Relaxed structures: Mg2Zn3O5

The amount of N in Mg2Zn3O5 was varied, by putting it in place of one O atom (next to 3 Mg and 1 Zn) in cells of 20 and 10 atoms. In each cell the atoms and the lattice relaxed.

N substituting for O (next to 3 Mg and 1 Zn) in Mg2Zn3O5 (Imm2), 10% N, spin-polarized, relaxed in r2SCAN (VASP):
20
Lattice="0.0622 -3.2159 4.5351 0.0029 -3.2757 -4.5783 8.1288 -1.6893 2.3207" pbc="T T T"
O 1.684 -4.832 -1.213
O 4.882 -4.974 -1.106
O 8.102 -4.943 -1.128
O 1.583 -1.604 -1.126
Zn 1.687 -6.449 -0.019
Mg 4.894 -3.335 -0.012
Zn 8.119 -3.34 0.049
Zn 1.669 -3.238 -0.004
O 6.568 -6.572 1.139
N 3.263 -6.443 1.098
O 3.298 -3.256 1.14
O 6.477 -3.321 1.156
Zn 6.551 -4.953 2.288
Mg 3.276 -4.822 2.324
Mg 3.317 -1.676 2.281
Zn 6.504 -1.709 2.31
Zn 0.058 -1.612 2.255
O 4.924 -4.924 3.422
O 8.164 -4.929 3.438
Mg 5.002 -3.337 4.549

N substituting for O (next to 3 Mg and 1 Zn) in Mg2Zn3O5 (Imm2), 10% N, spin-polarized, relaxed in PBEsol (VASP):
20
Lattice="0.0275 -3.2461 4.5247 -0.0192 -3.256 -4.5318 8.1464 -1.6334 2.3038" pbc="T T T"
Zn 0.017 -4.879 -2.263
O 1.62 -4.88 -1.133
O 4.867 -4.901 -1.111
O 8.086 -4.889 -1.102
O 1.594 -1.617 -1.127
Mg 4.891 -3.265 -0.013
Zn 8.133 -3.264 0.046
Zn 1.644 -3.249 0.007
Zn 1.647 -6.499 0.068
N 3.227 -6.493 1.114
O 3.276 -3.253 1.125
O 6.492 -3.264 1.147
O 6.548 -6.507 1.168
Zn 6.534 -4.881 2.297
Mg 3.266 -4.83 2.294
Mg 3.27 -1.672 2.282
Zn 6.506 -1.642 2.284
O 4.902 -4.872 3.417
O 8.155 -4.881 3.434
Mg 4.984 -3.259 4.543

N substituting for O (next to 3 Mg and 1 Zn) in Mg2Zn3O5 (Imm2), 20% N, spin-polarized, relaxed in r2SCAN (VASP):
10
Lattice="0 -3.1872 0 0.038 0 4.7216 -8.0038 1.5936 2.2938" pbc="T T T"
O -3.173 0 1.167
O -0.013 0 1.157
Zn -6.374 -1.594 2.32
Mg -3.131 -1.594 2.302
N -4.84 -1.594 3.49
O -1.585 -1.594 3.507
Zn -7.975 0 4.641
Zn -1.556 0 4.688
Mg -4.765 0 4.788
O -6.425 0 5.836

N substituting for O (next to 3 Mg and 1 Zn) in Mg2Zn3O5 (Imm2), 20% N, spin-polarized, relaxed in PBEsol (VASP):
10
Lattice="0 -3.1672 0 0.0327 0 4.7171 -8.0482 1.5836 2.3008" pbc="T T T"
O -3.187 0 1.151
O -0.021 0 1.156
Zn -6.406 -1.584 2.345
Mg -3.145 -1.584 2.31
N -4.86 -1.584 3.461
O -1.581 -1.584 3.505
Zn -8.024 0 4.651
Zn -1.573 0 4.691
Mg -4.808 0 4.79
O -6.481 0 5.85
